Relaxed structures from a DFT study of interstitial W in Cu2O (Pn-3m)

They can include metastable forms and reference structures, such as a clean host or a free molecule. Learned potentials proposed many of the starting structures, and made any amorphous part.

A periodic cell (Cu36O18W, charge +4), relaxed in r2SCAN:
55
Lattice="0 -4.2466 -8.4931 -8.4931 0 4.2466 -4.2466 8.4931 0" pbc="T T T"
O -3.194 1.165 -7.474
Cu -2.206 -0.039 -6.502
Cu -4.079 -2.185 -6.317
Cu -4.203 2.1 -6.275
Cu -6.329 4.188 -6.319
Cu -6.362 -0.25 -6.036
O -1.106 -1.169 -5.566
O -5.168 3.244 -5.232
O -9.628 3.613 -5.182
O -5.393 -1.615 -5.075
Cu -8.009 -1.75 -4.481
Cu -8.826 0.456 -4.367
Cu -2.003 -2.154 -4.299
Cu -4.339 -0.257 -4.277
Cu -10.703 2.285 -4.321
W -6.049 -3.231 -4.245
Cu -2.09 2.03 -4.249
Cu -6.299 2.198 -4.238
Cu -7.943 4.078 -4.2
Cu -4.189 4.365 -4.143
O -3.291 0.958 -3.355
O -7.488 1.164 -3.299
O -7.164 5.349 -3.038
O -11.332 5.016 -2.73
Cu -6.475 -0.01 -2.288
Cu -2.279 -0.054 -2.164
Cu -4.211 2.03 -2.174
Cu -8.366 -2.31 -2.079
Cu -8.396 6.358 -2.111
Cu -4.362 6.412 -2.07
Cu -8.298 2.147 -1.976
Cu -6.112 4.247 -2.006
Cu -10.038 4.156 -1.798
O -5.34 -1.033 -1.237
O -5.149 3.058 -0.976
O -5.497 7.412 -1.014
O -9.175 3.069 -0.633
Cu -8.584 -0.058 -0.258
Cu -6.34 2.023 -0.051
Cu -2.165 2.056 -0.081
Cu -4.281 -0.069 -0.038
Cu -10.556 6.543 0.017
Cu -4.221 4.207 0.094
Cu -6.39 6.375 0.231
Cu -8.217 4.299 0.368
O -7.592 1.029 0.844
O -3.138 0.937 1.032
O -11.648 5.537 1.086
O -7.263 5.365 1.528
Cu -6.478 -0.081 1.835
Cu -8.785 2.144 1.789
Cu -10.613 4.482 2.156
Cu -8.485 6.609 2.275
O -9.657 3.265 3.135
Cu -8.407 0.214 3.566

A periodic cell (Cu36O18W, charge +2, atomic moments summing to 1.9 μB), relaxed in r2SCAN:
55
Lattice="0 -4.2466 -8.4931 -8.4931 0 4.2466 -4.2466 8.4931 0" pbc="T T T"
O -3.191 0.946 -7.447
Cu -4.137 2.124 -6.408
Cu -6.308 4.18 -6.433
Cu -4.34 -2.34 -6.3
Cu -2.167 -0.038 -6.315
O -9.546 3.108 -5.427
O -5.092 3.296 -5.364
O -5.261 -1.061 -5.332
O -1.123 -1.063 -5.225
Cu -7.909 4.113 -4.479
Cu -10.554 1.836 -4.363
Cu -6.236 2.234 -4.379
Cu -4.222 0.034 -4.305
W -10.445 4.389 -4.255
Cu -8.53 0.054 -4.203
Cu -4.082 4.282 -4.174
Cu -2.157 -2.078 -4.111
Cu -6.566 -1.584 -4.087
O -7.458 1.294 -3.362
O -3.191 1.046 -3.182
O -7.435 -3.09 -3.093
O -7.471 5.346 -3.094
Cu -4.462 -2.119 -2.193
Cu -6.522 0.171 -2.237
Cu -8.525 2.26 -2.208
Cu -8.567 -2.068 -2.066
Cu -2.143 -0.032 -2.147
Cu -4.241 2.106 -2.147
Cu -6.351 4.317 -2.087
Cu -4.155 6.365 -2.102
Cu -10.694 4.423 -1.708
O -5.544 -0.995 -1.196
O -5.311 3.161 -1.12
O -5.283 7.433 -1.124
O -9.525 3.18 -0.961
Cu -4.389 -0.063 -0.099
Cu -6.426 2.166 -0.064
Cu -6.291 6.342 -0.073
Cu -8.576 0.08 -0.002
Cu -4.264 4.156 -0.003
Cu -10.655 6.398 0.002
Cu -0.271 0.136 0.093
Cu -2.186 1.97 0.1
Cu -10.573 2.101 0.07
Cu -8.42 4.203 0.067
O -7.488 1.14 1.005
O -7.315 5.302 1.024
O -3.301 0.866 1.066
O -11.503 5.28 1.191
Cu -6.333 -0.144 1.715
Cu -6.253 4.239 2.062
Cu -8.355 6.359 2.076
Cu -8.475 2.093 2.23
Cu -10.503 4.165 2.267
O -9.543 3.057 3.386

A periodic cell (Cu36O18W), relaxed in r2SCAN:
55
Lattice="0 -4.2466 -8.4931 -8.4931 0 4.2466 -4.2466 8.4931 0" pbc="T T T"
Cu -0.205 -4.114 -8.405
O -3.444 0.644 -7.226
Cu -6.406 4.45 -6.479
Cu -2.091 -0.204 -6.351
Cu -4.365 2.001 -6.422
Cu -6.469 0.228 -6.294
Cu -4.723 -2.938 -6.029
Cu -8.275 2.856 -5.924
O -0.884 -1.25 -5.467
O -5.281 -0.944 -5.508
O -5.262 3.32 -5.522
W -10.252 3.972 -4.476
Cu -4.194 0.034 -4.399
Cu -4.136 4.187 -4.38
Cu -6.312 2.333 -4.294
Cu -6.318 -1.808 -4.235
Cu -10.796 1.515 -4.178
Cu -7.839 4.463 -4.153
Cu -1.892 -1.996 -4.128
Cu -8.317 0.097 -4.09
O -7.084 -3.341 -3.283
O -3.028 1.015 -3.347
O -7.302 1.276 -3.097
Cu -8.803 2.581 -2.942
O -7.168 5.697 -2.847
Cu -4.156 2.019 -2.311
Cu -8.249 -2.291 -2.241
Cu -6.389 0.035 -2.124
Cu -2.094 -0.018 -2.127
Cu -4.357 6.242 -2.06
Cu -6.231 4.354 -2.03
Cu -4.201 -1.94 -1.875
Cu -10.387 4.279 -1.791
O -5.28 3.002 -1.254
O -5.373 7.396 -0.97
O -5.482 -1.042 -0.922
O -9.162 3.186 -0.903
Cu -8.569 -0.012 -0.139
Cu -6.394 2.1 -0.128
Cu -4.318 4.035 -0.089
Cu -10.368 2.135 -0.015
Cu -2.027 2.155 0.035
Cu -10.746 6.209 0.001
Cu -4.362 0.102 0.063
Cu -6.54 6.499 0.177
Cu -8.468 4.435 0.254
O -7.657 1.223 0.854
O -3.296 1.296 1.014
O -11.74 5.138 1.142
O -7.662 5.657 1.395
Cu -6.657 -0.185 1.569
Cu -8.485 2.239 2.129
Cu -10.626 4.113 2.218
O -10.346 6.871 2.756
O -9.397 3.272 3.337

A periodic cell (Cu36O18W, charge +1, atomic moments summing to 1 μB), relaxed in r2SCAN:
55
Lattice="0 -4.2466 -8.4931 -8.4931 0 4.2466 -4.2466 8.4931 0" pbc="T T T"
Cu -0.16 -4.124 -8.419
O -3.368 0.716 -7.246
Cu -6.357 4.438 -6.473
Cu -6.467 0.189 -6.35
Cu -4.348 2.011 -6.41
Cu -2.085 -0.187 -6.332
Cu -4.651 -2.962 -5.998
Cu -8.258 2.862 -5.99
O -5.278 -1.002 -5.584
O -5.25 3.305 -5.485
O -0.89 -1.224 -5.43
Cu -4.225 -0.02 -4.434
W -10.224 4.031 -4.431
Cu -10.878 1.555 -4.313
Cu -6.313 2.305 -4.299
Cu -4.152 4.206 -4.333
Cu -6.311 -1.79 -4.247
Cu -7.752 4.429 -4.189
Cu -1.905 -1.989 -4.108
Cu -8.328 0.071 -4.11
O -7.088 -3.302 -3.256
O -3.103 0.965 -3.334
O -7.346 1.278 -3.126
Cu -8.805 2.624 -2.909
O -7.188 5.674 -2.848
Cu -4.175 2.011 -2.281
Cu -8.273 -2.253 -2.229
Cu -2.123 -0.037 -2.124
Cu -6.401 0.062 -2.137
Cu -4.363 6.254 -2.062
Cu -6.231 4.358 -2.014
Cu -4.237 -1.964 -1.894
Cu -10.41 4.304 -1.759
O -5.261 3.033 -1.223
O -5.368 7.407 -0.968
O -5.489 -1.02 -0.942
O -9.237 3.142 -0.889
Cu -8.554 0.026 -0.13
Cu -6.381 2.115 -0.126
Cu -4.337 0.103 0.028
Cu -10.43 2.085 0.011
Cu -2.035 2.142 0.034
Cu -4.31 4.052 -0.038
Cu -10.74 6.235 -0.002
Cu -8.506 4.416 0.239
Cu -6.524 6.492 0.171
O -7.597 1.216 0.883
O -3.276 1.26 1.029
O -11.723 5.17 1.152
O -7.661 5.633 1.361
Cu -6.714 -0.221 1.627
Cu -8.474 2.23 2.125
Cu -10.628 4.107 2.205
O -10.264 6.914 2.776
O -9.412 3.249 3.324

A periodic cell (Cu36O18W, charge +3, atomic moments summing to 1 μB), relaxed in r2SCAN:
55
Lattice="0 -4.2466 -8.4931 -8.4931 0 4.2466 -4.2466 8.4931 0" pbc="T T T"
O -3.101 1.198 -7.518
Cu -2.2 -0.006 -6.469
Cu -4.137 2.193 -6.394
Cu -6.287 4.233 -6.287
Cu -4.225 -2.165 -6.223
Cu -6.521 -0.329 -6.099
O -1.209 -1.163 -5.454
O -5.174 3.182 -5.266
O -9.503 3.545 -5.297
O -5.538 -1.545 -5.039
Cu -8.317 -2.188 -4.467
W -6.043 -3.321 -4.358
Cu -8.683 0.233 -4.353
Cu -2.164 2.023 -4.298
Cu -6.302 2.131 -4.26
Cu -10.553 2.305 -4.309
Cu -2.095 -2.138 -4.176
Cu -7.937 4.085 -4.196
Cu -4.122 4.286 -4.232
Cu -4.41 -0.322 -4.142
O -3.307 0.94 -3.344
O -7.447 1.084 -3.273
O -7.219 5.294 -2.949
O -6.779 -2.766 -2.742
Cu -2.238 -0.063 -2.198
Cu -6.344 0.102 -2.151
Cu -4.205 2.016 -2.151
Cu -4.397 6.337 -2.177
Cu -8.39 2.132 -2.093
Cu -8.289 -2.017 -2.007
Cu -6.146 4.216 -1.933
Cu -8.292 6.399 -1.921
Cu -10.22 4.371 -1.786
O -5.223 -0.931 -1.088
O -5.497 7.343 -1.07
O -5.119 3.062 -0.94
O -9.354 3.083 -0.837
Cu -8.659 -0.025 -0.192
Cu -6.383 2.084 -0.048
Cu -2.296 2.191 -0.01
Cu -4.152 4.259 0.047
Cu -10.481 6.51 0.022
Cu -4.2 0.045 0.081
Cu -8.342 4.265 0.205
Cu -6.375 6.289 0.165
O -7.604 1.057 0.85
O -11.633 5.485 1.011
O -3.133 1.063 1.185
O -7.321 5.266 1.389
Cu -6.398 -0.079 1.722
Cu -8.807 2.212 1.717
Cu -10.64 4.427 2.115
Cu -8.385 6.532 2.259
O -9.69 3.236 3.132
Cu -8.18 -0.228 3.633

A periodic cell (Cu36O18W, charge +2), relaxed in r2SCAN:
55
Lattice="0 -4.2466 -8.4931 -8.4931 0 4.2466 -4.2466 8.4931 0" pbc="T T T"
Cu -0.058 -4.111 -8.398
O -3.465 0.642 -7.181
Cu -6.383 4.202 -6.496
Cu -4.251 -2.284 -6.434
Cu -2.121 -0.182 -6.26
Cu -4.405 1.913 -6.169
O -5.223 -1.117 -5.393
O -0.825 -1.046 -5.309
O -5.264 3.325 -5.324
Cu -7.375 4.973 -4.417
Cu -6.596 -1.773 -4.306
Cu -4.191 -0.102 -4.249
Cu -8.441 0.06 -4.165
Cu -6.377 2.32 -4.241
W -10.086 4.194 -4.191
Cu -4.245 4.425 -4.173
Cu -2.19 2.054 -4.021
Cu -1.751 -1.787 -3.82
Cu -10.948 2.116 -3.454
O -7.227 -3.223 -3.172
O -7.404 1.214 -3.177
O -3.32 1.006 -3.052
O -8.714 4.467 -3.106
Cu -3.664 -2.037 -2.353
Cu -6.31 -0.034 -2.317
Cu -6.093 4.859 -2.321
Cu -4.409 2.192 -2.185
Cu -8.24 -2.103 -2.077
Cu -2.116 0.037 -2.051
Cu -4.047 6.49 -2.107
Cu -8.576 2.027 -1.982
Cu -11.002 4.014 -1.663
O -5.224 -1.27 -1.439
O -5.503 3.363 -1.32
O -5.164 7.533 -1.058
O -9.588 3.06 -0.808
Cu -4.291 -0.208 -0.239
Cu -6.48 2.328 -0.16
Cu -10.455 6.293 -0.175
Cu -4.39 4.114 -0.067
Cu -6.284 6.385 -0.13
Cu -8.379 0.15 -0.045
Cu -2.164 2.029 0.008
Cu -8.492 4.202 0.103
O -3.296 0.875 0.906
O -7.428 1.291 1.03
O -7.291 5.3 0.961
O -11.487 5.395 1.086
Cu -6.256 0.044 1.689
Cu -8.46 6.305 1.943
Cu -6.28 4.219 2.055
Cu -8.469 2.237 2.233
Cu -10.524 4.285 2.204
O -9.586 7.402 2.861
O -9.563 3.212 3.362

A periodic cell (Cu36O18W, charge +3, net moment 1 μB), relaxed in HSE06:
55
Lattice="0 -4.2466 -8.4931 -8.4931 0 4.2466 -4.2466 8.4931 0" pbc="T T T"
O -3.107 1.185 -7.493
Cu -2.178 0.004 -6.446
Cu -4.152 2.199 -6.398
Cu -4.227 -2.176 -6.28
Cu -6.272 4.244 -6.334
Cu -6.483 -0.285 -6.131
O -1.192 -1.159 -5.44
O -5.19 3.201 -5.285
O -9.549 3.585 -5.24
O -5.524 -1.552 -5.071
Cu -8.317 -2.181 -4.438
W -6.032 -3.289 -4.348
Cu -8.652 0.236 -4.326
Cu -2.163 2.024 -4.283
Cu -6.285 2.133 -4.275
Cu -10.575 2.314 -4.264
Cu -2.09 -2.149 -4.189
Cu -4.397 -0.296 -4.176
Cu -7.92 4.09 -4.187
Cu -4.135 4.291 -4.242
O -3.309 0.948 -3.331
O -7.427 1.111 -3.269
O -7.214 5.305 -2.955
O -6.785 -2.821 -2.757
Cu -2.239 -0.061 -2.198
Cu -6.349 0.086 -2.156
Cu -4.208 2.036 -2.153
Cu -4.371 6.324 -2.186
Cu -8.388 2.136 -2.082
Cu -8.283 -2.052 -1.963
Cu -6.16 4.208 -1.943
Cu -8.312 6.397 -1.947
Cu -10.254 4.326 -1.769
O -5.244 -0.955 -1.084
O -5.501 7.31 -1.101
O -5.12 3.079 -0.944
O -9.35 3.075 -0.822
Cu -8.645 -0.033 -0.17
Cu -6.359 2.09 -0.037
Cu -2.282 2.188 -0.027
Cu -10.495 6.493 0.024
Cu -4.202 0.029 0.054
Cu -4.164 4.264 0.062
Cu -8.338 4.264 0.203
Cu -6.385 6.295 0.163
O -7.585 1.064 0.847
O -11.621 5.454 1.014
O -3.133 1.051 1.142
O -7.353 5.293 1.388
Cu -6.421 -0.086 1.734
Cu -8.783 2.205 1.74
Cu -10.632 4.392 2.113
Cu -8.432 6.56 2.251
O -9.65 3.249 3.155
Cu -8.231 -0.218 3.636

A periodic cell (Cu36O18W, charge +2, net moment 2 μB), relaxed in HSE06:
55
Lattice="0 -4.2466 -8.4931 -8.4931 0 4.2466 -4.2466 8.4931 0" pbc="T T T"
O -3.202 0.936 -7.428
Cu -4.145 2.14 -6.412
Cu -6.319 4.198 -6.418
Cu -4.307 -2.266 -6.328
Cu -2.158 -0.061 -6.327
O -9.562 3.132 -5.397
O -5.127 3.293 -5.361
O -5.249 -1.026 -5.344
O -1.103 -1.077 -5.247
Cu -10.561 1.802 -4.358
Cu -6.245 2.222 -4.359
Cu -7.93 4.125 -4.436
Cu -4.213 0.042 -4.292
Cu -8.515 0.045 -4.225
Cu -4.125 4.286 -4.165
W -10.458 4.365 -4.243
Cu -2.144 -2.087 -4.141
Cu -6.522 -1.603 -4.108
O -7.46 1.267 -3.35
O -3.194 1.06 -3.173
O -7.408 -3.112 -3.122
O -7.448 5.365 -3.086
Cu -4.402 -2.094 -2.157
Cu -6.506 0.167 -2.217
Cu -8.522 2.246 -2.193
Cu -8.542 -2.089 -2.074
Cu -2.148 -0.028 -2.149
Cu -4.248 2.113 -2.141
Cu -6.356 4.302 -2.089
Cu -4.159 6.356 -2.107
Cu -10.689 4.395 -1.699
O -5.528 -1.004 -1.178
O -5.309 3.167 -1.117
O -5.306 7.411 -1.137
O -9.513 3.171 -0.948
Cu -4.371 -0.059 -0.093
Cu -6.413 2.163 -0.069
Cu -6.324 6.349 -0.068
Cu -8.558 0.063 -0.024
Cu -4.261 4.154 -0.001
Cu -10.642 6.386 0.002
Cu -0.299 0.118 0.074
Cu -2.197 1.996 0.094
Cu -10.579 2.102 0.066
Cu -8.423 4.22 0.066
O -7.491 1.142 0.983
O -7.341 5.32 1.041
O -3.291 0.881 1.076
O -11.513 5.279 1.173
Cu -6.334 -0.122 1.712
Cu -6.269 4.265 2.069
Cu -8.4 6.357 2.084
Cu -8.476 2.095 2.209
Cu -10.518 4.148 2.243
O -9.536 3.061 3.371

A periodic cell (Cu36O18W, charge +1, net moment 1 μB), relaxed in HSE06:
55
Lattice="0 -4.2466 -8.4931 -8.4931 0 4.2466 -4.2466 8.4931 0" pbc="T T T"
Cu -0.142 -4.147 -8.415
O -3.375 0.747 -7.223
Cu -6.354 4.418 -6.453
Cu -6.441 0.168 -6.373
Cu -4.297 2.066 -6.364
Cu -2.103 -0.191 -6.34
Cu -4.612 -2.92 -5.995
Cu -8.251 2.783 -5.993
O -5.265 -0.993 -5.56
O -0.89 -1.222 -5.463
O -5.266 3.31 -5.441
Cu -4.212 -0.022 -4.406
W -10.199 4.06 -4.408
Cu -6.309 -1.801 -4.269
Cu -10.926 1.572 -4.31
Cu -6.299 2.265 -4.286
Cu -4.186 4.23 -4.296
Cu -1.909 -1.997 -4.154
Cu -8.364 0.088 -4.165
Cu -7.755 4.418 -4.172
O -7.076 -3.301 -3.273
O -3.114 0.976 -3.304
O -7.35 1.232 -3.157
Cu -8.773 2.603 -2.856
O -7.152 5.671 -2.861
Cu -8.262 -2.247 -2.247
Cu -4.184 2.015 -2.248
Cu -2.118 -0.027 -2.116
Cu -6.402 0.06 -2.128
Cu -4.352 6.272 -2.077
Cu -6.24 4.349 -1.992
Cu -4.229 -1.967 -1.942
Cu -10.445 4.289 -1.774
O -5.26 3.042 -1.185
O -5.47 -1.033 -0.969
O -5.35 7.415 -0.981
O -9.286 3.151 -0.891
Cu -8.557 0.046 -0.188
Cu -6.427 2.136 -0.131
Cu -4.327 0.072 0.013
Cu -10.473 2.093 0.012
Cu -2.074 2.152 0.025
Cu -10.709 6.269 0.019
Cu -4.349 4.027 0.055
Cu -6.489 6.473 0.143
Cu -8.472 4.392 0.207
O -7.629 1.217 0.867
O -3.257 1.199 1.022
O -11.705 5.2 1.139
O -7.617 5.604 1.32
Cu -6.734 -0.188 1.638
Cu -8.494 2.215 2.128
Cu -10.604 4.132 2.174
O -10.287 6.97 2.824
O -9.442 3.24 3.311

A periodic cell (Cu36O18W), relaxed in HSE06:
55
Lattice="0 -4.2466 -8.4931 -8.4931 0 4.2466 -4.2466 8.4931 0" pbc="T T T"
Cu -0.171 -4.156 -8.41
O -3.453 0.667 -7.196
Cu -6.385 4.442 -6.463
Cu -4.329 2.043 -6.374
Cu -2.131 -0.229 -6.339
Cu -6.455 0.206 -6.32
Cu -4.67 -2.917 -6.027
Cu -8.274 2.807 -5.923
O -0.876 -1.242 -5.497
O -5.28 -0.946 -5.5
O -5.273 3.328 -5.474
W -10.24 4.001 -4.465
Cu -4.198 0.018 -4.381
Cu -6.316 -1.839 -4.267
Cu -6.296 2.292 -4.28
Cu -4.182 4.216 -4.323
Cu -1.885 -2.006 -4.175
Cu -10.831 1.535 -4.157
Cu -8.35 0.107 -4.132
Cu -7.844 4.468 -4.129
O -7.083 -3.346 -3.299
O -3.051 1.006 -3.32
O -7.306 1.228 -3.125
Cu -8.781 2.568 -2.904
O -7.121 5.699 -2.861
Cu -8.239 -2.28 -2.259
Cu -4.162 2.018 -2.277
Cu -6.375 0.035 -2.116
Cu -2.09 -0.022 -2.125
Cu -4.334 6.257 -2.062
Cu -6.23 4.343 -2.024
Cu -4.2 -1.96 -1.929
Cu -10.417 4.263 -1.81
O -5.273 3.015 -1.223
O -5.356 7.397 -0.981
O -5.459 -1.059 -0.949
O -9.222 3.199 -0.884
Cu -8.562 0.025 -0.211
Cu -6.452 2.135 -0.158
Cu -4.34 0.074 0.029
Cu -10.416 2.133 -0.003
Cu -2.066 2.164 0.017
Cu -4.362 4.001 0.012
Cu -10.711 6.244 0.03
Cu -8.45 4.431 0.24
Cu -6.502 6.486 0.163
O -7.686 1.239 0.827
O -3.273 1.235 1
O -11.716 5.166 1.137
O -7.625 5.646 1.366
Cu -6.672 -0.121 1.58
Cu -8.498 2.232 2.126
Cu -10.598 4.145 2.201
O -10.376 6.929 2.791
O -9.421 3.26 3.328

A periodic cell (Cu36O18W, charge +4), relaxed in HSE06:
55
Lattice="0 -4.2466 -8.4931 -8.4931 0 4.2466 -4.2466 8.4931 0" pbc="T T T"
O -3.182 1.131 -7.446
Cu -2.178 -0.037 -6.464
Cu -4.112 -2.22 -6.334
Cu -4.186 2.138 -6.309
Cu -6.3 4.197 -6.349
Cu -6.356 -0.257 -6.088
O -1.11 -1.178 -5.524
O -5.172 3.248 -5.252
O -9.668 3.623 -5.152
O -5.399 -1.616 -5.049
Cu -8.021 -1.804 -4.523
W -5.987 -3.228 -4.273
Cu -2.037 -2.136 -4.265
Cu -8.778 0.407 -4.348
Cu -2.105 2.049 -4.252
Cu -6.282 2.174 -4.273
Cu -10.722 2.285 -4.268
Cu -4.333 -0.246 -4.237
Cu -7.91 4.043 -4.187
Cu -4.154 4.338 -4.165
O -3.29 0.986 -3.331
O -7.46 1.166 -3.306
O -7.205 5.357 -3.029
O -11.269 5.135 -2.782
Cu -6.44 0.029 -2.26
Cu -2.26 -0.051 -2.187
Cu -4.217 2.057 -2.159
Cu -8.365 -2.285 -2.059
Cu -8.395 6.381 -2.082
Cu -4.343 6.412 -2.098
Cu -8.324 2.153 -2.023
Cu -6.172 4.26 -1.978
Cu -10.15 4.171 -1.743
O -5.345 -1.029 -1.2
O -5.496 7.387 -1.051
O -5.169 3.089 -0.976
O -9.201 3.068 -0.681
Cu -8.584 -0.062 -0.228
Cu -2.165 2.065 -0.066
Cu -4.274 -0.055 -0.043
Cu -6.342 2.063 -0.03
Cu -10.558 6.51 0.02
Cu -4.22 4.21 0.097
Cu -6.374 6.347 0.203
Cu -8.239 4.299 0.326
O -7.58 1.039 0.845
O -3.135 0.933 1.03
O -11.635 5.505 1.09
O -7.277 5.352 1.49
Cu -6.484 -0.07 1.836
Cu -8.792 2.15 1.763
Cu -10.628 4.422 2.147
Cu -8.481 6.606 2.252
O -9.637 3.259 3.154
Cu -8.411 0.151 3.601

A periodic cell (Cu36O18W, charge +2), relaxed in HSE06:
55
Lattice="0 -4.2466 -8.4931 -8.4931 0 4.2466 -4.2466 8.4931 0" pbc="T T T"
Cu -4.249 4.307 -8.324
O -3.481 0.587 -7.042
Cu -4.263 -2.117 -6.429
Cu -6.423 4.277 -6.429
Cu -2.062 -0.237 -6.221
Cu -4.421 1.939 -6.133
O -5.241 -0.96 -5.381
O -5.328 3.336 -5.307
Cu -6.351 2.204 -4.261
Cu -7.577 5.207 -4.338
Cu -6.316 -1.879 -4.237
Cu -8.438 0.017 -4.188
Cu -4.179 -0.003 -4.2
W -10.024 4.035 -4.223
Cu -4.297 4.408 -4.185
Cu -2.159 2.02 -4.024
Cu -1.751 -1.703 -3.83
Cu -11.063 1.985 -3.579
O -8.559 3.795 -3.332
O -7.065 -3.292 -3.238
O -7.35 1.086 -3.189
O -3.267 1.034 -2.973
Cu -3.722 -1.88 -2.325
Cu -6.251 4.897 -2.293
Cu -6.271 -0.056 -2.228
Cu -4.347 2.259 -2.156
Cu -8.165 -2.193 -2.136
Cu -4.089 6.46 -2.051
Cu -2.036 0.106 -1.99
Cu -8.523 1.952 -2.012
Cu -11.03 3.908 -1.679
O -5.214 -1.236 -1.283
O -5.433 3.472 -1.343
O -9.221 -1.122 -1.091
O -5.167 7.529 -1.001
O -9.586 2.986 -0.872
Cu -4.274 -0.101 -0.164
Cu -6.439 2.407 -0.238
Cu -8.344 0.149 -0.111
Cu -10.511 6.274 -0.125
Cu -6.3 6.405 -0.083
Cu -2.151 2.085 0.045
Cu -8.521 4.197 -0.013
Cu -4.37 4.164 -0.014
O -7.451 1.388 0.918
O -7.368 5.296 0.903
O -3.3 0.986 0.989
O -11.579 5.372 1.091
Cu -6.348 0.182 1.677
Cu -8.525 6.318 1.864
Cu -8.494 2.278 2.148
Cu -6.361 4.295 2.063
Cu -10.593 4.287 2.222
O -9.699 7.447 2.709
O -9.563 3.209 3.321

A periodic cell (Cu36O18W, charge +3, net moment 1 μB), relaxed in DD-RSH-CAM:
55
Lattice="0 -4.2466 -8.4931 -8.4931 0 4.2466 -4.2466 8.4931 0" pbc="T T T"
O -3.08 1.118 -7.496
Cu -2.156 -0.033 -6.435
Cu -4.11 2.15 -6.408
Cu -6.275 4.193 -6.378
Cu -4.147 -2.139 -6.345
Cu -6.383 -0.304 -6.162
O -1.205 -1.195 -5.412
O -5.157 3.184 -5.343
O -9.688 3.699 -5.13
O -5.389 -1.513 -5.047
Cu -8.197 -2.021 -4.455
Cu -8.691 0.318 -4.427
Cu -6.271 2.108 -4.377
Cu -2.116 1.986 -4.254
Cu -7.816 4.019 -4.277
W -5.995 -3.152 -4.235
Cu -2.156 -2.152 -4.182
Cu -4.316 -0.231 -4.165
Cu -10.601 2.352 -4.192
Cu -4.159 4.271 -4.229
O -7.423 1.135 -3.361
O -3.279 0.991 -3.251
O -7.344 5.357 -2.974
O -6.822 -2.934 -2.59
Cu -2.227 -0.071 -2.158
Cu -6.401 0.083 -2.215
Cu -4.215 2.107 -2.152
Cu -4.347 6.365 -2.157
Cu -8.363 2.111 -2.127
Cu -6.257 4.277 -1.973
Cu -8.428 6.437 -1.983
Cu -8.347 -2.146 -1.935
Cu -10.256 4.231 -1.662
O -5.33 -0.931 -1.074
O -5.501 7.288 -1.078
O -5.173 3.154 -0.999
O -9.277 2.99 -0.797
Cu -8.631 -0.066 -0.184
Cu -6.338 2.109 -0.068
Cu -2.22 2.111 -0.099
Cu -4.156 4.242 0.045
Cu -4.275 0.015 0.067
Cu -10.533 6.554 0.106
Cu -8.312 4.198 0.236
Cu -6.381 6.269 0.174
O -7.519 1.011 0.789
O -11.649 5.451 1.035
O -3.104 0.996 1.071
O -7.327 5.24 1.374
Cu -8.738 2.111 1.739
Cu -6.49 -0.039 1.876
Cu -10.657 4.33 2.074
Cu -8.456 6.67 2.099
O -9.636 3.231 3.109
Cu -8.342 -0.108 3.775

A periodic cell (Cu36O18W, charge +2, net moment 2 μB), relaxed in DD-RSH-CAM:
55
Lattice="0 -4.2466 -8.4931 -8.4931 0 4.2466 -4.2466 8.4931 0" pbc="T T T"
O -3.234 0.934 -7.387
Cu -2.146 -0.084 -6.359
Cu -6.305 0.07 -6.39
Cu -4.165 2.139 -6.388
Cu -6.324 4.217 -6.418
Cu -4.287 -2.213 -6.348
O -5.221 -0.976 -5.382
O -9.602 3.152 -5.374
O -5.182 3.255 -5.352
O -1.068 -1.092 -5.294
Cu -7.879 4.102 -4.423
Cu -4.223 0.065 -4.278
Cu -10.575 1.788 -4.326
Cu -6.268 2.164 -4.328
Cu -2.089 -2.113 -4.183
Cu -8.522 0.044 -4.232
Cu -4.18 4.274 -4.178
W -10.458 4.361 -4.219
Cu -6.514 -1.572 -4.146
O -7.457 1.205 -3.289
O -3.186 1.068 -3.167
O -7.388 -3.132 -3.147
O -7.39 5.377 -3.091
Cu -4.376 -2.137 -2.189
Cu -6.455 0.122 -2.175
Cu -8.506 2.214 -2.166
Cu -8.51 -2.114 -2.103
Cu -2.161 -0.026 -2.134
Cu -4.247 2.112 -2.133
Cu -6.327 4.281 -2.105
Cu -4.173 6.363 -2.101
Cu -10.713 4.344 -1.662
O -5.442 -1.051 -1.165
O -5.302 3.162 -1.098
O -5.33 7.386 -1.145
O -9.474 3.143 -0.924
Cu -8.525 0.039 -0.065
Cu -4.321 -0.05 -0.082
Cu -6.4 2.136 -0.075
Cu -4.242 4.148 0.005
Cu -10.632 6.38 0
Cu -6.375 6.381 -0.048
Cu -0.322 0.112 0.061
Cu -2.183 2.045 0.071
Cu -10.587 2.128 0.083
Cu -8.452 4.249 0.091
O -7.527 1.159 0.954
O -3.267 0.941 1.075
O -11.574 5.297 1.143
O -7.385 5.355 1.069
Cu -6.345 -0.088 1.701
Cu -8.451 6.382 2.109
Cu -8.489 2.113 2.177
Cu -10.562 4.17 2.202
O -9.543 3.099 3.311
